Relaxed structures: Mg2Pd3Cu3

In Mg2Pd3Cu3, one Cu atom in 12 (next to 4 Cu, 4 Mg and 4 Pd) was replaced by Li, Zn or Ag. All runs used one cell of 32 atoms, in which the atoms and the lattice relaxed.

Mg2Pd3Cu3 (Pmmm), relaxed in r2SCAN:
{"group": "Pmmm", "cell": {"a": 3.9, "b": 4.006, "c": 7.137}, "sites": [["Cu", "1c", 0, 0, 0.5], ["Cu", "2s", 0.5, 0, 0.2553], ["Mg", "2r", 0, 0.5, 0.2477], ["Pd", "1a", 0, 0, 0], ["Pd", "1f", 0.5, 0.5, 0], ["Pd", "1h", 0.5, 0.5, 0.5]]}

Mg2Pd3Cu3 (Pmmm), relaxed in PBEsol:
{"group": "Pmmm", "cell": {"a": 3.873, "b": 3.964, "c": 7.16}, "sites": [["Cu", "1g", 0, 0.5, 0.5], ["Cu", "2t", 0.5, 0.5, 0.2545], ["Mg", "2q", 0, 0, 0.2481], ["Pd", "1b", 0.5, 0, 0], ["Pd", "1d", 0.5, 0, 0.5], ["Pd", "1e", 0, 0.5, 0]]}

Li substituting for Cu (next to 4 Cu, 4 Mg and 4 Pd) in Mg2Pd3Cu3 (Pmmm), 1 in 12, relaxed in r2SCAN:
{"group": "Fmmm", "cell": {"a": 8.038, "b": 14.215, "c": 15.713}, "sites": [["Cu", "4b", 0, 0, 0.5], ["Cu", "8i", 0, 0, 0.2481], ["Cu", "16m", 0, 0.123, 0.3749], ["Cu", "16m", 0, 0.1231, 0.1271], ["Li", "4a", 0, 0, 0], ["Mg", "16k", 0.25, 0.1263, 0.25], ["Mg", "16o", 0.2437, 0.1272, 0.5], ["Pd", "8c", 0, 0.25, 0.25], ["Pd", "8h", 0, 0.2457, 0], ["Pd", "16j", 0.25, 0.25, 0.1251], ["Pd", "16n", 0.248, 0, 0.3744]]}

Li substituting for Cu (next to 4 Cu, 4 Mg and 4 Pd) in Mg2Pd3Cu3 (Pmmm), 1 in 12, relaxed in PBEsol:
{"group": "Fmmm", "cell": {"a": 7.943, "b": 14.289, "c": 15.589}, "sites": [["Cu", "4a", 0, 0, 0], ["Cu", "8i", 0, 0, 0.252], ["Cu", "16m", 0, 0.1234, 0.1251], ["Cu", "16m", 0, 0.1235, 0.373], ["Li", "4b", 0, 0, 0.5], ["Mg", "16k", 0.25, 0.1262, 0.25], ["Mg", "16o", 0.2447, 0.1268, 0], ["Pd", "8c", 0, 0.25, 0.25], ["Pd", "8h", 0, 0.2463, 0.5], ["Pd", "16j", 0.25, 0.25, 0.1251], ["Pd", "16n", 0.2476, 0, 0.1258]]}

Zn substituting for Cu (next to 4 Cu, 4 Mg and 4 Pd) in Mg2Pd3Cu3 (Pmmm), 1 in 12, relaxed in r2SCAN:
{"group": "Fmmm", "cell": {"a": 8.036, "b": 14.313, "c": 15.584}, "sites": [["Cu", "4b", 0, 0, 0.5], ["Cu", "8i", 0, 0, 0.2503], ["Cu", "16m", 0, 0.1227, 0.3746], ["Cu", "16m", 0, 0.1232, 0.1255], ["Mg", "16k", 0.25, 0.1254, 0.25], ["Mg", "16o", 0.2433, 0.1289, 0.5], ["Pd", "8c", 0, 0.25, 0.25], ["Pd", "8h", 0, 0.2473, 0], ["Pd", "16j", 0.25, 0.25, 0.1259], ["Pd", "16n", 0.2496, 0, 0.1232], ["Zn", "4a", 0, 0, 0]]}

Zn substituting for Cu (next to 4 Cu, 4 Mg and 4 Pd) in Mg2Pd3Cu3 (Pmmm), 1 in 12, relaxed in PBEsol:
{"group": "Fmmm", "cell": {"a": 7.951, "b": 14.364, "c": 15.477}, "sites": [["Cu", "4a", 0, 0, 0], ["Cu", "8i", 0, 0, 0.2498], ["Cu", "16m", 0, 0.1231, 0.1254], ["Cu", "16m", 0, 0.1236, 0.3745], ["Mg", "16k", 0.25, 0.1253, 0.25], ["Mg", "16o", 0.2435, 0.1286, 0], ["Pd", "8c", 0, 0.25, 0.25], ["Pd", "8h", 0, 0.2475, 0.5], ["Pd", "16j", 0.25, 0.25, 0.1258], ["Pd", "16n", 0.2497, 0, 0.3767], ["Zn", "4b", 0, 0, 0.5]]}

Ag substituting for Cu (next to 4 Cu, 4 Mg and 4 Pd) in Mg2Pd3Cu3 (Pmmm), 1 in 12, relaxed in r2SCAN:
{"group": "Fmmm", "cell": {"a": 8.044, "b": 14.289, "c": 15.704}, "sites": [["Ag", "4a", 0, 0, 0], ["Cu", "4b", 0, 0, 0.5], ["Cu", "8i", 0, 0, 0.2495], ["Cu", "16m", 0, 0.1238, 0.3749], ["Cu", "16m", 0, 0.1241, 0.128], ["Mg", "16k", 0.25, 0.1268, 0.25], ["Mg", "16o", 0.2438, 0.1273, 0.5], ["Pd", "8c", 0, 0.25, 0.25], ["Pd", "8h", 0, 0.2468, 0], ["Pd", "16j", 0.25, 0.25, 0.1252], ["Pd", "16n", 0.245, 0, 0.3729]]}

Ag substituting for Cu (next to 4 Cu, 4 Mg and 4 Pd) in Mg2Pd3Cu3 (Pmmm), 1 in 12, relaxed in PBEsol:
{"group": "Fmmm", "cell": {"a": 7.959, "b": 14.347, "c": 15.583}, "sites": [["Ag", "4b", 0, 0, 0.5], ["Cu", "4a", 0, 0, 0], ["Cu", "8i", 0, 0, 0.2507], ["Cu", "16m", 0, 0.1241, 0.1252], ["Cu", "16m", 0, 0.1243, 0.3724], ["Mg", "16k", 0.25, 0.1266, 0.25], ["Mg", "16o", 0.2445, 0.127, 0], ["Pd", "8c", 0, 0.25, 0.25], ["Pd", "8h", 0, 0.2473, 0.5], ["Pd", "16j", 0.25, 0.25, 0.1251], ["Pd", "16n", 0.2448, 0, 0.1271]]}
